Relaxed structures: RuB2

Films of RuB2 with (100) faces were cut to different thicknesses. Each has the bulk's composition, and bare surfaces. The in-plane lattice was held at the bulk's, and all atoms relaxed.

The (100) surface of RuB2 (Pmmn), 5.7 Å film, relaxed in PBEsol:
12
Lattice="4.6253 0 0 0 4.0239 0 0 0 17.2734" pbc="T T F"
B 1.464 2.517 6.58
B 3.161 2.517 6.58
Ru 2.313 0.54 6.749
Ru 0 3.419 7.764
B 0.893 1.446 7.917
B 3.732 1.446 7.917
B 1.42 2.578 9.357
B 3.206 2.578 9.357
Ru 2.313 0.605 9.509
Ru 0 3.483 10.524
B 0.849 1.507 10.693
B 3.777 1.507 10.693

The (100) surface of RuB2 (Pmmn), 8.5 Å film, relaxed in PBEsol:
18
Lattice="4.6253 0 0 0 4.0239 0 0 0 20.1224" pbc="T T F"
B 1.461 2.489 6.575
B 3.165 2.489 6.575
Ru 2.313 0.519 6.733
Ru 0 3.39 7.798
B 0.895 1.409 7.914
B 3.73 1.409 7.914
B 1.4 2.541 9.332
B 3.225 2.541 9.332
Ru 2.313 0.584 9.44
Ru 0 3.44 10.682
B 0.912 1.483 10.791
B 3.713 1.483 10.791
B 1.417 2.615 12.208
B 3.208 2.615 12.208
Ru 2.313 0.634 12.324
Ru 0 3.505 13.39
B 0.852 1.535 13.547
B 3.773 1.535 13.547

The (100) surface of RuB2 (Pmmn), 11.4 Å film, relaxed in PBEsol:
24
Lattice="4.6253 0 0 0 4.0239 0 0 0 22.9713" pbc="T T F"
B 1.46 2.473 6.57
B 3.165 2.473 6.57
Ru 2.313 0.504 6.72
Ru 0 3.37 7.805
B 0.897 1.388 7.906
B 3.729 1.388 7.906
B 1.4 2.515 9.327
B 3.226 2.515 9.327
Ru 2.313 0.558 9.431
Ru 0 3.408 10.718
B 0.912 1.449 10.782
B 3.713 1.449 10.782
B 1.4 2.575 12.19
B 3.225 2.575 12.19
Ru 2.313 0.616 12.253
Ru 0 3.466 13.541
B 0.913 1.509 13.644
B 3.712 1.509 13.644
B 1.416 2.636 15.065
B 3.209 2.636 15.065
Ru 2.313 0.654 15.167
Ru 0 3.52 16.251
B 0.853 1.551 16.401
B 3.773 1.551 16.401

The (100) surface of RuB2 (Pmmn), 11.4 Å film, relaxed in r2SCAN:
24
Lattice="4.6402 0 0 0 4.0384 0 0 0 22.9713" pbc="T T F"
B 1.467 2.501 6.545
B 3.174 2.501 6.545
Ru 2.32 0.536 6.684
Ru 0 3.385 7.778
B 0.897 1.404 7.875
B 3.744 1.404 7.875
B 1.406 2.532 9.316
B 3.234 2.532 9.316
Ru 2.32 0.576 9.411
Ru 0 3.415 10.721
B 0.914 1.457 10.774
B 3.726 1.457 10.774
B 1.406 2.582 12.198
B 3.234 2.582 12.198
Ru 2.32 0.623 12.251
Ru 0 3.462 13.56
B 0.914 1.507 13.655
B 3.726 1.507 13.655
B 1.423 2.635 15.096
B 3.217 2.635 15.096
Ru 2.32 0.654 15.193
Ru 0 3.502 16.287
B 0.853 1.537 16.426
B 3.787 1.537 16.426

The (100) surface of RuB2 (Pmmn), 14.2 Å film, relaxed in PBEsol:
30
Lattice="4.6253 0 0 0 4.0239 0 0 0 25.8203" pbc="T T F"
B 1.46 2.46 6.566
B 3.165 2.46 6.566
Ru 2.313 0.493 6.715
Ru 0 3.355 7.807
B 0.896 1.374 7.902
B 3.729 1.374 7.902
B 1.401 2.5 9.324
B 3.224 2.5 9.324
Ru 2.313 0.542 9.425
Ru 0 3.388 10.729
B 0.912 1.429 10.776
B 3.713 1.429 10.776
Ru 2.313 0.596 12.244
B 1.404 2.553 12.188
B 3.222 2.553 12.188
B 0.909 1.471 13.632
B 3.716 1.471 13.632
Ru 0 3.428 13.576
B 1.4 2.595 15.044
B 3.225 2.595 15.044
Ru 2.313 0.636 15.091
Ru 0 3.482 16.395
B 0.912 1.524 16.496
B 3.713 1.524 16.496
B 1.416 2.65 17.919
B 3.209 2.65 17.919
Ru 2.313 0.669 18.014
Ru 0 3.531 19.106
B 0.853 1.564 19.255
B 3.773 1.564 19.255

The (100) surface of RuB2 (Pmmn), 14.2 Å film, relaxed in r2SCAN:
30
Lattice="4.6402 0 0 0 4.0384 0 0 0 25.8203" pbc="T T F"
B 1.467 2.493 6.532
B 3.174 2.493 6.532
Ru 2.32 0.529 6.67
Ru 0 3.375 7.77
B 0.896 1.394 7.862
B 3.744 1.394 7.862
B 1.407 2.521 9.303
B 3.233 2.521 9.303
Ru 2.32 0.565 9.397
Ru 0 3.4 10.722
B 0.915 1.442 10.759
B 3.725 1.442 10.759
Ru 2.32 0.608 12.231
B 1.409 2.565 12.185
B 3.231 2.565 12.185
B 0.911 1.474 13.635
B 3.729 1.474 13.635
Ru 0 3.43 13.589
Ru 2.32 0.639 15.099
B 1.405 2.596 15.061
B 3.235 2.596 15.061
Ru 0 3.473 16.423
B 0.913 1.517 16.517
B 3.727 1.517 16.517
B 1.424 2.644 17.958
B 3.217 2.644 17.958
Ru 2.32 0.664 18.05
Ru 0 3.509 19.15
B 0.854 1.546 19.289
B 3.787 1.546 19.289
